Relaxed structures: NbP

One point defect at a time was put into NbP: P vacancy; Nb vacancy; H interstitial. The perfect cell has 36 atoms. Its lattice was held, and the atoms relaxed.

A neutral P vacancy in NbP (I41md), 36-atom cell, relaxed in r2SCAN (VASP):
{"group": "Imm2", "cell": {"a": 10.008, "b": 10.008, "c": 11.46}, "sites": [["Nb", "2a", 0, 0, 0.5819], ["Nb", "2b", 0, 0.5, 0.833], ["Nb", "4c", 0.1662, 0, 0.3336], ["Nb", "4c", 0.1666, 0.5, 0.0829], ["Nb", "4d", 0, 0.1653, 0.8332], ["Nb", "4d", 0, 0.3311, 0.5839], ["Nb", "8e", 0.1666, 0.1662, 0.0833], ["Nb", "8e", 0.1684, 0.3326, 0.333], ["P", "2a", 0, 0, 0.1664], ["P", "4c", 0.1627, 0.5, 0.663], ["P", "4c", 0.1703, 0, 0.9162], ["P", "4d", 0, 0.1697, 0.4164], ["P", "4d", 0, 0.3352, 0.1683], ["P", "8e", 0.1669, 0.3329, 0.9157], ["P", "8e", 0.1672, 0.1676, 0.6668]]}

A neutral H interstitial in NbP (I41md), 36-atom cell, relaxed in r2SCAN (VASP):
{"group": "Imm2", "cell": {"a": 10.008, "b": 10.008, "c": 11.46}, "sites": [["H", "2b", 0, 0.5, 0.3312], ["Nb", "2a", 0, 0, 0.9167], ["Nb", "2b", 0, 0.5, 0.165], ["Nb", "4c", 0.1664, 0, 0.6661], ["Nb", "4c", 0.167, 0.5, 0.4168], ["Nb", "4d", 0, 0.1667, 0.1666], ["Nb", "4d", 0, 0.3333, 0.9169], ["Nb", "8e", 0.1665, 0.1673, 0.4163], ["Nb", "8e", 0.1666, 0.3341, 0.6668], ["P", "2a", 0, 0, 0.4991], ["P", "2b", 0, 0.5, 0.7507], ["P", "4c", 0.166, 0, 0.2499], ["P", "4c", 0.1674, 0.5, 0.999], ["P", "4d", 0, 0.1667, 0.7499], ["P", "4d", 0, 0.3312, 0.5021], ["P", "8e", 0.1668, 0.1666, 0.9997], ["P", "8e", 0.1694, 0.3317, 0.2479]]}

A neutral H interstitial in NbP (I41md), 36-atom cell, relaxed in PBEsol (VASP):
{"group": "Imm2", "cell": {"a": 9.958, "b": 9.958, "c": 11.287}, "sites": [["H", "2b", 0, 0.5, 0.3327], ["Nb", "2a", 0, 0, 0.9169], ["Nb", "2b", 0, 0.5, 0.1651], ["Nb", "4c", 0.1663, 0, 0.6664], ["Nb", "4c", 0.1674, 0.5, 0.4172], ["Nb", "4d", 0, 0.1669, 0.167], ["Nb", "4d", 0, 0.3334, 0.9172], ["Nb", "8e", 0.1664, 0.1674, 0.4166], ["Nb", "8e", 0.1667, 0.3341, 0.6672], ["P", "2a", 0, 0, 0.4986], ["P", "2b", 0, 0.5, 0.7502], ["P", "4c", 0.166, 0, 0.2495], ["P", "4c", 0.1676, 0.5, 0.9984], ["P", "4d", 0, 0.1667, 0.7495], ["P", "4d", 0, 0.3314, 0.5017], ["P", "8e", 0.1667, 0.1668, 0.9994], ["P", "8e", 0.1692, 0.3321, 0.2477]]}
